Relaxed structures: W5Mo2

Biaxial strain was applied to W5Mo2 in the (001) plane. Positive strain is tensile. The atoms and the rest of the lattice relaxed, so that the only stress is the imposed one.

W5Mo2 (I4/mmm), relaxed in PBEsol (SIESTA):
{"group": "I4/mmm", "cell": {"a": 3.154, "c": 22.083}, "sites": [["Mo", "4e", 0, 0, 0.4288], ["W", "2a", 0, 0, 0], ["W", "4e", 0, 0, 0.1423], ["W", "4e", 0, 0, 0.2858]]}

W5Mo2 (I4/mmm), -1.2% biaxial strain in the (001) plane, relaxed in PBE (VASP):
{"group": "I4/mmm", "cell": {"a": 3.14, "c": 22.461}, "sites": [["Mo", "4e", 0, 0, 0.4288], ["W", "2a", 0, 0, 0], ["W", "4e", 0, 0, 0.1423], ["W", "4e", 0, 0, 0.2858]]}

W5Mo2 (I4/mmm), -1.2% biaxial strain in the (001) plane, relaxed in PBEsol (SIESTA):
{"group": "I4/mmm", "cell": {"a": 3.116, "c": 22.293}, "sites": [["Mo", "4e", 0, 0, 0.4289], ["W", "2a", 0, 0, 0], ["W", "4e", 0, 0, 0.1422], ["W", "4e", 0, 0, 0.2858]]}

W5Mo2 (I4/mmm), +1.2% biaxial strain in the (001) plane, relaxed in PBE (VASP):
{"group": "I4/mmm", "cell": {"a": 3.217, "c": 22.063}, "sites": [["Mo", "4e", 0, 0, 0.4287], ["W", "2a", 0, 0, 0], ["W", "4e", 0, 0, 0.1425], ["W", "4e", 0, 0, 0.2858]]}

W5Mo2 (I4/mmm), +1.2% biaxial strain in the (001) plane, relaxed in PBEsol (SIESTA):
{"group": "I4/mmm", "cell": {"a": 3.192, "c": 21.896}, "sites": [["Mo", "4e", 0, 0, 0.4288], ["W", "2a", 0, 0, 0], ["W", "4e", 0, 0, 0.1424], ["W", "4e", 0, 0, 0.2858]]}

W5Mo2 (I4/mmm), +2.4% biaxial strain in the (001) plane, relaxed in PBE (VASP):
{"group": "I4/mmm", "cell": {"a": 3.255, "c": 21.883}, "sites": [["Mo", "4e", 0, 0, 0.4287], ["W", "2a", 0, 0, 0], ["W", "4e", 0, 0, 0.1425], ["W", "4e", 0, 0, 0.2858]]}

W5Mo2 (I4/mmm), +2.4% biaxial strain in the (001) plane, relaxed in PBEsol (SIESTA):
{"group": "I4/mmm", "cell": {"a": 3.23, "c": 21.709}, "sites": [["Mo", "4e", 0, 0, 0.4287], ["W", "2a", 0, 0, 0], ["W", "4e", 0, 0, 0.1425], ["W", "4e", 0, 0, 0.2858]]}

W5Mo2 (I4/mmm), +2.4% biaxial strain in the (001) plane, other dimensions held, relaxed in PBE (VASP):
{"group": "I4/mmm", "cell": {"a": 3.255, "c": 22.25}, "sites": [["Mo", "4e", 0, 0, 0.4287], ["W", "2a", 0, 0, 0], ["W", "4e", 0, 0, 0.1426], ["W", "4e", 0, 0, 0.2858]]}

W5Mo2 (I4/mmm), +2.4% biaxial strain in the (001) plane, other dimensions held, relaxed in PBEsol (SIESTA):
{"group": "I4/mmm", "cell": {"a": 3.23, "c": 22.084}, "sites": [["Mo", "4e", 0, 0, 0.4287], ["W", "2a", 0, 0, 0], ["W", "4e", 0, 0, 0.1425], ["W", "4e", 0, 0, 0.2858]]}
